Tetragonal BeHg2PbS4 from first principles

This crystal was built from BeCd3S4 (P-43m) by replacing Cd by Hg, then replacing 33.3% of the Hg by Pb in an ordered pattern.

How was it computed?
VASP relaxed the cell in r2SCAN, with PBE PAW potentials (Be, S, Hg, Pb_d), a 450 eV cutoff, Gaussian smearing of 0.1 eV. That geometry also served for the hybrid HSE06 (VASP). A copy was also relaxed with PBEsol (GPAW) and the machine-learned potential MACE-MPA-0.

Computing times, on virtual CPUs of a shared AMD EPYC server
Method | k-points | One run
r2SCAN (VASP) | 7×7×7 | not given
PBEsol (GPAW) | 7×7×7 | 3.9 min on 2 CPUs
rMGGAC (VASP) | 7×7×7 | not given
SCAN (VASP) | 7×7×7 | not given
HSE06 (VASP) | 6×6×6 | not given
sX-LDA (VASP) | 4×4×4 | not given
HSE06+BSE (VASP) | 6×6×6 | not given
MACE-MPA-0 | n/a | under 1 s on 1 CPU
One run is the wall time to compute the 8-atom cell from scratch, at fixed geometry with those k-points, plus any analysis of its bands, orbitals and charges, which differs between methods. HSE06 (VASP) takes its exact exchange from every second k-point along each axis. The time of a method with +BSE in its name includes its semilocal bands and screening, but not the run whose gap it borrows.

A machine-learned potential finds that this structure, once disturbed, distorts and gains at least 21 meV per atom. Spin-orbit coupling is left out of the properties listed below, though the crystal holds Hg and Pb. The formation energy's elemental references include the S8 molecule. Optical values are for the mean permittivity over polarisations, from direct transitions, broadened by 0.1 eV or more, and lack excitons, local fields and phonons. They have a k-mesh of their own (14×14×14), which can leave them a few per cent off. For HSE06 they come from the transitions of r2SCAN, all moved by the difference between the direct gaps, which can jump by a few tenths of an eV where that gap changes its k-point or its bands. The onset of absorption is not the band gap. In tests on known crystals, it was typically 23% too low in PBEsol and 8% too low in r2SCAN, but 9% too high with the hybrid HSE06. In tests on transparent crystals, the index at 589 nm was typically 11% too high in PBEsol and 6% too high in r2SCAN, and 3 or 4% off with the hybrid HSE06. In tests on known crystals, the index and extinction at 193 nm were typically 0.1 off, and at times 0.6. A method whose gap is too narrow can find absorption in a crystal that is really transparent at that wavelength.

What does the calculation predict?
Property | r2SCAN | HSE06 | PBEsol | MACE-MPA-0
Band gap (eV) | 0.38 | 0.89 | 0.17 | n/a
Formation energy (eV/atom) | −0.422 | n/a | −0.379 | −0.331
Volume per atom (Å³) | 24.38 | n/a | 23.82 | 24.82
Onset of strong absorption (10 per μm), in eV | 1.80 | 2.34 | 1.55 | n/a
Reflectance at 589 nm (%) | 26.3 | 27.4 | 33.1 | n/a
Refractive index at 589 nm | 3.04 | 3.19 | 3.59 | n/a
Extinction coefficient at 193 nm | 1.55 | 1.76 | 1.71 | n/a

In r2SCAN the gap is indirect; the valence edge is mainly S p; the conduction edge is mainly Hg s and S p.

What is known of its stability?
At 0 K, MACE-MPA-0 finds it unstable against strain.

Where are the atoms?
Tetragonal, P-42m (No. 111), with a = 5.981 Å, c = 5.452 Å
Be 1a (0, 0, 0)
S 4n (0.205, 0.205, 0.769)
Pb 1d (1/2, 1/2, 0)
Hg 2f (0, 1/2, 1/2)

Be has 4 S at 2.15 Å; Hg has 4 S at 2.60 Å; Pb has 4 S at 2.79 Å.